Computed properties of Sn2PI (Pmc21)

The starting structure is that of SnSe (Pnma), with Se replaced by equal parts of P and I in one ordered arrangement.

How was it computed?
rev-vdW-DF2: plane-wave DFT (VASP), gave the structure

Computing times, on virtual CPUs of a shared server
Method | k-points | One run
rev-vdW-DF2 (VASP) | 9×8×3 | 2.6 min on 4 CPUs
r2SCAN+rVV10 (VASP) | 9×8×3 | 5.2 min on 2 CPUs
One run is the wall time to compute the 8-atom cell from scratch, at fixed geometry with those k-points, plus any analysis of its bands, orbitals and charges, which differs between methods.

A machine-learned potential finds that this structure, once disturbed, distorts and gains at least 18 meV per atom. The density of states is a broadened average over interpolated bands, and can be 20% or more from the value at the Fermi level itself. The formation energy's elemental references include the I2 molecule and orthorhombic P.

What does the calculation predict?
Property | rev-vdW-DF2
Formation energy (eV/atom) | −0.141
Volume per atom (Å³) | 31.19
Density of states at E_F (states/eV per atom) | 0.25

It has no band gap in rev-vdW-DF2, and the states at the Fermi level are mainly Sn p and P p.

Where are the atoms?
The crystal is orthorhombic (Pmc21). Its primitive cell in POSCAR format:
Sn2PI
1.0
0 0 4.0843
-5.0737 0 0
0 -12.0425 0
P Sn I
2 4 2
Direct
0.5 0.7624 0.347
0.5 0.2376 0.847
0.5 0.2673 0.6366
0 0.5627 0.8878
0 0.4373 0.3878
0.5 0.7327 0.1366
0 0.2156 0.1286
0 0.7844 0.6286